Crystal record: ScPt5Zn4 (P4/mmm)

The starting structure is a calculated one from the Alexandria database (agm003639017).

We optimised the atoms and lattice with plane-wave r2SCAN in our DFT code, keeping the symmetry. For comparison we relaxed it with PBEsol (our DFT code) and the machine-learned potential PET-OMat-S.

Computing times, on virtual CPUs of a shared AMD EPYC server
Method | k-points | One run
r2SCAN (our DFT code) | 10×10×2 | 64 s on 1 CPU
r2SCAN (VASP) | 10×10×2 | not given
PBEsol (our DFT code) | 10×10×2 | 50 s on 1 CPU
r2SCAN+D3(BJ)+SOC (our DFT code) | 10×10×2 | 91 s on 2 CPUs
HSE06 (our DFT code) | 10×10×2 | 57 s on 6 CPUs
PET-OMat-S | n/a | under 1 s on 1 CPU
One run is the wall time to compute the 10-atom cell from scratch, at fixed geometry with those k-points, plus any analysis of its bands, orbitals and charges, which differs between methods.

The density of states is a broadened average over interpolated bands, and can be 20% or more from the value at the Fermi level itself.

data_ScPt5Zn4
_symmetry_space_group_name_H-M 'P4/mmm'
_symmetry_Int_Tables_number 123
_cell_length_a 2.911
_cell_length_b 2.911
_cell_length_c 17.373
_cell_angle_alpha 90
_cell_angle_beta 90
_cell_angle_gamma 90
loop_
_atom_site_label
_atom_site_fract_x
_atom_site_fract_y
_atom_site_fract_z
Sc1 0 0 0
Zn1 0 0 0.2099
Zn2 0 0 0.4031
Pt1 0.5 0.5 0.5
Pt2 0.5 0.5 0.1106
Pt3 0.5 0.5 0.3052

Property | Method and value
Formation energy (eV/atom) | r2SCAN gives −0.756, PBEsol gives −0.688, PET-OMat-S gives −0.692
Volume per atom (Å³) | r2SCAN gives 14.72, PBEsol gives 14.49, PET-OMat-S gives 15.18
Bulk modulus (GPa) | PBEsol gives 193, PET-OMat-S gives 164
Density of states at E_F (states/eV per atom) | r2SCAN gives 0.30, PBEsol gives 0.32
Shear modulus (GPa) | PBEsol gives 74, PET-OMat-S gives 58
Debye temperature from elasticity (K) | PBEsol gives 307, PET-OMat-S gives 276
Highest phonon at Γ (cm⁻¹) | PBEsol gives 273, PET-OMat-S gives 249

It has no band gap in r2SCAN. It has none in HSE06 either.

At 0 K, PBEsol finds no imaginary vibration at the zone centre.